Computed properties of SrHgTe2 (R-3m)

SrHgTe2 was derived from PbZnS2 (R-3m; itself made from PbTe by substitution) by replacing S by Te, then replacing Zn by Hg, then replacing Pb by Sr.

PBEsol: plane-wave DFT (Quantum ESPRESSO), gave the structure
PET-MAD-S 1.6: machine-learned potential, relaxed for itself
SCAN: meta-GGA DFT (VASP), at the PBEsol geometry
PBE: plane-wave DFT (VASP), relaxed for itself

Computing times, on virtual CPUs of a shared server
Method | k-points | One run
PBEsol (Quantum ESPRESSO) | 9×9×9 | 2.1 min on 2 CPUs
PBE (VASP) | 9×9×9 | not given
SCAN (VASP) | 9×9×9 | not given
PET-MAD-S 1.6 | n/a | under 1 s on 1 CPU
One run is the wall time to compute the 4-atom cell from scratch, at fixed geometry with those k-points, plus any analysis of its bands, orbitals and charges, which differs between methods.

A machine-learned potential finds that this structure, once disturbed, distorts and gains at least 107 meV per atom. Spin-orbit coupling is left out of the properties listed below, though the crystal holds Hg and Te.

data_SrHgTe2
_symmetry_space_group_name_H-M 'R-3m'
_symmetry_Int_Tables_number 166
_cell_length_a 4.517
_cell_length_b 4.517
_cell_length_c 21.746
_cell_angle_alpha 90
_cell_angle_beta 90
_cell_angle_gamma 120
loop_
_atom_site_label
_atom_site_fract_x
_atom_site_fract_y
_atom_site_fract_z
Te1 0 0 0.2411
Hg1 0 0 0.5
Sr1 0 0 0

Sr has 6 Te at 3.29 Å; Hg has 6 Te at 3.07 Å.

At 0 K, local-orbital PBE in the program CP2K finds it unstable against strain.

Property | Method and value
Band gap (eV) | PBEsol gives 0.02, SCAN gives 0.21, PBE gives 0.09
Formation energy (eV/atom) | PBEsol gives −0.735, PET-MAD-S 1.6 gives −0.946, PBE gives −0.737
Volume per atom (Å³) | PBEsol gives 32.01, PET-MAD-S 1.6 gives 33.16, PBE gives 34.02
Highest TO phonon at Γ (cm⁻¹) | PET-MAD-S 1.6 gives 126

In GPAW, PBEsol gives a band gap of 0.13 eV.